Mn2CuCoSe4 (P-42m)

This crystal was derived from Cu3CoSe4 (P-43m) by replacing 66.7% of the Cu by Mn in an ordered pattern.

Method
VASP relaxed the cell in PBEsol, with PBE PAW potentials (Mn_pv, Co, Cu, Se), a 500 eV cutoff, Gaussian smearing of 0.1 eV. That geometry also served for r2SCAN (GPAW). A copy was also relaxed with the machine-learned potential MACE-MPA-0 and rSCAN (VASP).

Computing times, on virtual CPUs of a shared Intel Xeon server
Method | k-points | One run
PBEsol (VASP) | 7×7×7 | not given
r2SCAN-L (VASP) | 7×7×7 | not given
rSCAN (VASP) | 7×7×7 | not given
r2SCAN (GPAW) | 7×7×7 | 5.6 min on 8 CPUs
TM (VASP) | 7×7×7 | not given
MACE-MPA-0 | n/a | under 1 s on 1 CPU
PBEsol+DMFT (w2dynamics) | 6×6×6 | not given
One run is the wall time to compute the 8-atom cell from scratch, at fixed geometry with those k-points, plus any analysis of its bands, orbitals and charges, which differs between methods. DMFT's k-points and times are for primitive cells, which can have fewer atoms, and one run covers its bands and all the iterations of its loop.

The formation energy's elemental references include antiferromagnetic fcc Mn. The density of states is a broadened average over interpolated bands, and can be 20% or more from the value at the Fermi level itself. The spins were started parallel, and another order may lie lower.

Structure
Tetragonal, P-42m (No. 111), with a = 5.518 Å, c = 5.552 Å
Co 1b (1/2, 1/2, 1/2)
Mn 2f (0, 1/2, 1/2)
Cu 1d (1/2, 1/2, 0)
Se 4n (0.253, 0.253, 0.251)

Properties
Property | Method and value
Formation energy (eV/atom) | MACE-MPA-0 gives −0.315
Spin moment per atom (μB) | rSCAN gives 1.25, r2SCAN gives 1.25
Volume per atom (Å³) | MACE-MPA-0 gives 22.88
Density of states within 0.4 eV of E_F (states/eV per atom) | rSCAN gives 0.48, r2SCAN gives 0.41

The hybrid HSE06 in the program VASP has no result, as it failed a test of convergence. Dynamical mean-field theory (PBEsol+DMFT in w2dynamics; U = 7.3 eV and J = 0.88 eV on Co d; U = 6 eV and J = 0.76 eV on Mn d; a static U of 3 eV on Se p) describes the paramagnet at 600 K. Such results depend on U and J, and some true Mott insulators stay metals. The paramagnet is a bad metal, in which d electrons of Mn scatter too strongly to form quasiparticles, so it has no mass enhancement. It has unscreened d moments of up to 3.6 μB.

Stability
At 0 K, MACE-MPA-0 finds it unstable, with imaginary vibration at the zone centre (down to 31i cm⁻¹). Its PBEsol energy of mixing from Cu3CoSe4 and Mn3CoSe4 in the P-43m structure is −70 meV/atom.